Relaxed structures: TlMnAlF6

One point defect at a time was put into TlMnAlF6: Al interstitial; He interstitial. The perfect cell has 27 atoms. Its lattice was held, and the atoms relaxed.

TlMnAlF6 (P312), spin-polarized, relaxed in HSE06:
{"group": "P312", "cell": {"a": 5.366, "c": 6.039}, "sites": [["Al", "1d", "1/3", "2/3", 0.5], ["F", "6l", 0.0422, 0.4019, 0.3287], ["Mn", "1f", "2/3", "1/3", 0.5], ["Tl", "1a", 0, 0, 0]]}

TlMnAlF6 (P312), spin-polarized, relaxed in PBEsol:
{"group": "P312", "cell": {"a": 5.336, "c": 5.884}, "sites": [["Al", "1d", "1/3", "2/3", 0.5], ["F", "6l", 0.0397, 0.3996, 0.3233], ["Mn", "1f", "2/3", "1/3", 0.5], ["Tl", "1a", 0, 0, 0]]}

A neutral Al interstitial in TlMnAlF6 (P312), 27-atom cell, spin-polarized, relaxed in HSE06:
{"group": "R3", "cell": {"a": 9.294, "c": 18.116}, "sites": [["Al", "3a", 0, 0, 0.2672], ["Al", "9b", 0.013, 0.6752, 0.8394], ["F", "9b", 0.0387, 0.7953, 0.5787], ["F", "9b", 0.0695, 0.5399, 0.5599], ["F", "9b", 0.0718, 0.886, 0.2166], ["F", "9b", 0.1753, 0.7466, 0.7675], ["F", "9b", 0.1797, 0.7467, 0.1192], ["F", "9b", 0.1943, 0.749, 0.4636], ["Mn", "3a", 0, 0, 0.0714], ["Mn", "3a", 0, 0, 0.4146], ["Mn", "3a", 0, 0, 0.8712], ["Tl", "9b", 0.0644, 0.3946, 0.3285]]}

A neutral Al interstitial in TlMnAlF6 (P312), 27-atom cell, spin-polarized, relaxed in r2SCAN:
{"group": "R3", "cell": {"a": 9.237, "c": 17.747}, "sites": [["Al", "3a", 0, 0, 0.6035], ["Al", "9b", 0.0145, 0.6763, 0.1773], ["F", "9b", 0.0365, 0.7944, 0.9186], ["F", "9b", 0.0647, 0.5351, 0.9002], ["F", "9b", 0.076, 0.889, 0.5518], ["F", "9b", 0.1761, 0.7494, 0.1024], ["F", "9b", 0.1787, 0.7455, 0.4555], ["F", "9b", 0.1974, 0.7491, 0.8033], ["Mn", "3a", 0, 0, 0.2161], ["Mn", "3a", 0, 0, 0.4052], ["Mn", "3a", 0, 0, 0.7504], ["Tl", "9b", 0.0744, 0.3952, 0.6679]]}

A neutral He interstitial in TlMnAlF6 (P312), 27-atom cell, spin-polarized, relaxed in HSE06:
{"group": "R32", "cell": {"a": 9.294, "c": 18.116}, "sites": [["Al", "9d", 0, 0.6663, 0], ["F", "18f", 0.0786, 0.8514, 0.0573], ["F", "18f", 0.0797, 0.8526, 0.7234], ["F", "18f", 0.0804, 0.8518, 0.3904], ["He", "3b", 0, 0, 0.5], ["Mn", "3a", 0, 0, 0], ["Mn", "6c", 0, 0, 0.3342], ["Tl", "9e", 0, 0.3393, 0.5]]}

A neutral He interstitial in TlMnAlF6 (P312), 27-atom cell, spin-polarized, relaxed in PBEsol:
{"group": "R32", "cell": {"a": 9.243, "c": 17.651}, "sites": [["Al", "9e", 0, 0.6664, 0.5], ["F", "18f", 0.0796, 0.8531, 0.559], ["F", "18f", 0.0804, 0.8541, 0.2253], ["F", "18f", 0.0812, 0.8536, 0.8921], ["He", "3a", 0, 0, 0], ["Mn", "3b", 0, 0, 0.5], ["Mn", "6c", 0, 0, 0.1661], ["Tl", "9d", 0, 0.3381, 0]]}

A neutral He interstitial in TlMnAlF6 (P312), 27-atom cell, spin-polarized, relaxed in r2SCAN:
{"group": "R32", "cell": {"a": 9.237, "c": 17.747}, "sites": [["Al", "9e", 0, 0.6663, 0.5], ["F", "18f", 0.0797, 0.8523, 0.5585], ["F", "18f", 0.0809, 0.8537, 0.2244], ["F", "18f", 0.0817, 0.8528, 0.8917], ["He", "3a", 0, 0, 0], ["Mn", "3b", 0, 0, 0.5], ["Mn", "6c", 0, 0, 0.1656], ["Tl", "9d", 0, 0.3386, 0]]}
